Crystal record: InB4N3P2 (Cm)

InB4N3P2 was modelled from AlB4N3P2 (Cm; itself made from BN by substitution) by replacing Al by In.

We optimised the atoms and lattice with plane-wave PBEsol in our DFT code, keeping the symmetry. For comparison we relaxed it with the hybrid HSE06 (our DFT code) and r2SCAN (our DFT code).

Computing times, on virtual CPUs of a shared AMD EPYC server
Method | k-points | One run
PBEsol (our DFT code) | 12×12×12 | 2.9 min on 1 CPU
r2SCAN (our DFT code) | 12×12×12 | 2.1 min on 1 CPU
HSE06 (our DFT code) | 11×11×11 | 90 s on 12 CPUs
RPA@r2SCAN (VASP) | n/a | not given
One run is the wall time to compute the 10-atom cell from scratch, at fixed geometry with those k-points, plus any analysis of its bands, orbitals and charges, which differs between methods. The RPA's time for a cell covers about twenty starts of its program, on the primitive cell and several k-meshes, which count as one run.

The cell's proportions changed by 24% as it relaxed. The formation energy's elemental references include orthorhombic P. HSE06 tends to make a metal's bands too wide and its moments too large, so a GGA is often nearer to measurement. The density of states is a broadened average over interpolated bands, and can be 20% or more from the value at the Fermi level itself.

The crystal is monoclinic (Cm). Its primitive cell in JSON:
{"lattice_angstrom": [[0.0, -2.6915, 0.0], [-5.4043, 1.3458, 0.8175], [-0.5462, 1.3458, -6.7274]], "species": ["B", "B", "B", "B", "N", "N", "N", "In", "P", "P"], "fractional": [[0.0198, 0.0038, 0.0359], [0.6789, 0.9865, 0.3714], [0.784, 0.3754, 0.1927], [0.3639, 0.0264, 0.7013], [0.622, 0.0893, 0.1546], [0.2504, 0.0182, 0.4826], [0.9293, 0.0481, 0.8106], [0.0884, 0.5058, 0.6709], [0.8201, 0.6281, 0.012], [0.4432, 0.5683, 0.318]]}

At 0 K, r2SCAN finds a vibration that is very soft or unstable. The RPA's numerical error is about 5 meV per atom in a crystal with a clear gap and 15 in one without, or at times three times that, so it doesn't resolve smaller differences. In RPA@r2SCAN (VASP), at the PBEsol geometry and so with some strain energy, this crystal's formation energy from the elements is −0.302 eV/atom.

Method | Formation energy (eV/atom) | Volume per atom (Å³) | Density of states at E_F (states/eV per atom) | Highest phonon at Γ (cm⁻¹)
PBEsol | −0.382 | 9.91 | 0.13 | 1198
HSE06 | −0.279 | 9.82 | 0.10 | n/a
r2SCAN | −0.334 | 10.37 | 0.16 | n/a

It has no band gap in PBEsol. It has none in HSE06 either. Local-orbital LDA in the program CP2K disagrees on the formation energy, giving −0.543 eV/atom. The machine-learned potential MACE-MPA-0 has no result, as its cell changes shape by over a third as it relaxes.